Relaxed structures: FeSeS

One point defect at a time was put into FeSeS: Se-on-S antisite; Fe vacancy; S interstitial. The perfect cell has 24 atoms. Its lattice was held, and the atoms relaxed.

FeSeS (P21/c), relaxed in PBEsol:
{"group": "P2_1/c", "cell": {"a": 5.715, "b": 5.512, "c": 5.705, "beta": 105.77}, "sites": [["Fe", "4e", 0.2368, 0.0109, 0.2447], ["S", "4e", 0.1385, 0.1302, 0.8596], ["Se", "4e", 0.3533, 0.63, 0.1459]]}

A neutral Se-on-S antisite in FeSeS (P21/c), 24-atom cell, relaxed in HSE06:
24
Lattice="4.2255 0 5.5953 -1.552 5.5995 5.561 -1.552 -5.5995 5.561" pbc="T T T"
Se 1.038 -0.724 3.601
Fe 0.24 2.798 4.137
Se -0.477 0.688 4.742
Se 0.213 -2.118 6.419
S 3.146 -0.677 6.421
Se 0.216 3.484 6.409
Fe -0.545 -5.554 6.923
Fe 2.448 -2.756 7.007
Fe -0.556 0.037 6.972
S -1.245 -3.471 7.52
Se 1.677 0.676 7.527
S -1.252 2.12 7.522
S 2.369 -2.122 9.198
Se -0.574 -0.667 9.205
S 2.38 3.48 9.197
Fe -1.323 2.749 9.707
Fe 1.629 -0.06 9.78
Fe 1.679 5.549 9.784
Se 0.908 -3.476 10.295
S -2.035 0.687 10.305
Se 0.904 2.116 10.301
S 1.59 -0.682 11.985
Fe 0.894 -2.755 12.57
Se 0.134 0.679 13.081

A neutral Se-on-S antisite in FeSeS (P21/c), 24-atom cell, relaxed in PBEsol:
24
Lattice="4.1555 0 5.497 -1.5591 5.5121 5.4881 -1.5591 -5.5121 5.4881" pbc="T T T"
Se 1.052 -0.755 3.518
Fe 0.215 2.75 4.07
Se -0.53 0.715 4.708
Se 0.23 -2.04 6.297
S 3.144 -0.72 6.267
Se 0.237 3.479 6.284
Fe -0.584 -5.452 6.828
Fe 2.403 -2.7 6.897
Fe -0.595 0.047 6.882
Se 1.575 0.713 7.444
S -1.321 -3.465 7.459
S -1.333 2.031 7.471
S 2.359 -2.04 9.011
Se -0.56 -0.699 9.048
S 2.376 3.482 9.006
Fe 1.577 -0.077 9.634
Fe -1.366 2.695 9.576
Fe 1.63 5.451 9.637
Se 0.811 -3.467 10.174
S -2.114 0.727 10.212
Se 0.798 2.034 10.184
S 1.578 -0.724 11.76
Fe 0.841 -2.7 12.386
Se 0.026 0.716 12.924

A neutral Se-on-S antisite in FeSeS (P21/c), 24-atom cell, relaxed in r2SCAN:
24
Lattice="4.1984 0 5.5554 -1.5862 5.581 5.5548 -1.5862 -5.581 5.5548" pbc="T T T"
Se 1.04 -0.746 3.57
Fe 0.213 2.788 4.121
Se -0.528 0.711 4.75
Se 0.205 -2.082 6.382
S 3.149 -0.71 6.356
Se 0.212 3.507 6.369
Fe -0.593 -5.53 6.907
Fe 2.417 -2.743 6.975
Fe -0.604 0.041 6.96
S -1.324 -3.49 7.53
Se 1.603 0.706 7.518
S -1.336 2.076 7.54
S 2.351 -2.084 9.133
S 2.368 3.506 9.128
Se -0.597 -0.694 9.163
Fe 1.579 -0.067 9.744
Fe -1.389 2.735 9.689
Fe 1.631 5.526 9.747
Se 0.823 -3.494 10.281
S -2.131 0.716 10.315
Se 0.812 2.076 10.291
S 1.556 -0.713 11.916
Fe 0.828 -2.739 12.53
Se 0.027 0.708 13.065

A neutral Fe vacancy in FeSeS (P21/c), 24-atom cell, relaxed in HSE06:
23
Lattice="4.2255 0 5.5953 -1.552 5.5995 5.561 -1.552 -5.5995 5.561" pbc="T T T"
Se 0.997 -0.683 3.643
Fe 0.232 2.753 4.156
S -0.434 0.657 4.76
S 2.979 -0.756 6.337
Se 0.176 -2.158 6.432
Se 0.179 3.535 6.404
Fe -0.533 0.046 6.929
Fe 2.444 -2.761 7.017
S -1.28 -3.473 7.522
Se 1.692 0.687 7.518
S -1.227 2.146 7.49
S 2.392 -2.122 9.205
Se -0.556 -0.689 9.176
S 2.384 3.465 9.229
Fe -1.315 2.743 9.711
Fe 1.688 -0.049 9.796
Fe 1.747 5.551 9.895
S -2.033 0.712 10.123
Se 0.926 -3.463 10.327
Se 0.908 2.104 10.317
S 1.619 -0.65 12.023
Fe 0.889 -2.727 12.581
Se 0.144 0.673 13.091

A neutral Fe vacancy in FeSeS (P21/c), 24-atom cell, relaxed in PBEsol:
23
Lattice="4.1555 0 5.497 -1.5591 5.5121 5.4881 -1.5591 -5.5121 5.4881" pbc="T T T"
Se 1.005 -0.715 3.538
Fe 0.196 2.702 4.093
S -0.509 0.691 4.713
S 3.018 -0.781 6.235
Se 0.19 -2.079 6.314
Se 0.198 3.522 6.288
Fe -0.57 0.056 6.822
Fe 2.399 -2.711 6.912
Se 1.598 0.71 7.441
S -1.283 2.059 7.424
S -1.348 -3.454 7.456
S 2.372 -2.041 9.03
Se -0.541 -0.708 9.027
S 2.365 3.464 9.039
Fe 1.633 -0.058 9.647
Fe -1.354 2.691 9.578
Fe 1.671 5.452 9.716
S -2.081 0.737 10.066
Se 0.815 -3.457 10.201
Se 0.813 2.031 10.194
S 1.582 -0.683 11.791
Fe 0.834 -2.674 12.4
Se 0.035 0.7 12.919

A neutral Fe vacancy in FeSeS (P21/c), 24-atom cell, relaxed in r2SCAN:
23
Lattice="4.1984 0 5.5554 -1.5862 5.581 5.5548 -1.5862 -5.581 5.5548" pbc="T T T"
Se 0.986 -0.706 3.606
Fe 0.2 2.745 4.142
S -0.496 0.678 4.755
S 3.01 -0.776 6.31
Se 0.157 -2.125 6.403
Se 0.178 3.526 6.374
Fe -0.582 0.049 6.907
Fe 2.415 -2.748 6.982
S -1.352 -3.468 7.533
Se 1.627 0.699 7.511
S -1.287 2.107 7.491
S 2.364 -2.083 9.147
Se -0.585 -0.698 9.147
S 2.36 3.487 9.162
Fe -1.383 2.73 9.693
Fe 1.634 -0.051 9.757
Fe 1.679 5.527 9.834
S -2.107 0.736 10.157
Se 0.835 -3.483 10.307
Se 0.825 2.071 10.297
S 1.565 -0.672 11.951
Fe 0.823 -2.718 12.544
Se 0.05 0.694 13.055

A neutral S interstitial in FeSeS (P21/c), 24-atom cell, relaxed in HSE06:
25
Lattice="4.2255 0 5.5953 -1.552 5.5995 5.561 -1.552 -5.5995 5.561" pbc="T T T"
Se 1.007 -0.686 3.593
Fe 0.098 2.697 4.192
S -0.525 0.662 4.738
Se 0.171 -2.097 6.283
S 3.182 -0.685 6.362
Se 0.196 3.487 6.416
Fe -0.568 -5.544 6.903
Fe -0.559 0.026 6.895
S -1.314 -3.503 7.465
Se 1.654 0.657 7.541
S -1.238 2.101 7.475
S 0.925 -2.781 8.761
S 2.675 -1.883 9.033
Se -0.608 -0.692 9.224
S 2.352 3.471 9.178
Fe -1.302 2.736 9.648
Fe 1.707 -0.018 9.774
Fe 1.656 5.49 9.798
S -2.072 0.701 10.272
Se 0.891 2.101 10.253
Se 0.68 -3.78 10.604
S 1.596 -0.727 11.935
Fe 0.988 2.892 12.419
Fe 0.86 -2.76 12.61
Se 0.176 0.677 13.038

A neutral S interstitial in FeSeS (P21/c), 24-atom cell, relaxed in PBEsol:
25
Lattice="4.1555 0 5.497 -1.5591 5.5121 5.4881 -1.5591 -5.5121 5.4881" pbc="T T T"
Fe 0.946 0.052 1.323
Se 1.049 -0.738 3.493
Fe 0.079 2.639 4.124
S -0.604 0.719 4.731
Se 0.235 -1.982 6.144
S 3.185 -0.736 6.21
Se 0.214 3.476 6.291
Fe -0.591 0.055 6.801
S -1.321 2.014 7.421
S -1.403 -3.529 7.466
Se 1.533 0.72 7.47
S 0.844 -2.736 8.51
S 2.63 -1.827 8.886
S 2.347 3.463 9.002
Se -0.597 -0.703 9.064
Fe -1.339 2.671 9.516
Fe 1.642 -0.02 9.643
Fe 1.624 5.382 9.638
Se 0.791 2.024 10.14
S -2.134 0.725 10.181
Se 0.616 -3.734 10.454
S 1.587 -0.76 11.727
Fe 0.913 2.865 12.254
Fe 0.813 -2.694 12.435
Se 0.068 0.671 12.875

A neutral S interstitial in FeSeS (P21/c), 24-atom cell, relaxed in r2SCAN:
25
Lattice="4.1984 0 5.5554 -1.5862 5.581 5.5548 -1.5862 -5.581 5.5548" pbc="T T T"
Fe 0.961 0.046 1.336
Se 1.037 -0.731 3.542
Fe 0.067 2.674 4.172
S -0.605 0.714 4.768
Se 0.206 -2.027 6.232
S 3.201 -0.737 6.284
Se 0.189 3.503 6.373
Fe -0.603 0.047 6.875
S -1.417 -3.556 7.524
Se 1.559 0.709 7.543
S -1.322 2.063 7.487
S 0.87 -2.774 8.684
S 2.636 -1.861 8.991
S 2.339 3.487 9.114
Se -0.64 -0.703 9.183
Fe -1.363 2.722 9.63
Fe 1.651 -0.006 9.748
Fe 1.62 5.449 9.756
Se 0.801 2.068 10.246
S -2.155 0.721 10.28
Se 0.614 -3.779 10.573
S 1.56 -0.751 11.877
Fe 0.915 2.9 12.382
Fe 0.797 -2.746 12.576
Se 0.072 0.683 13.016
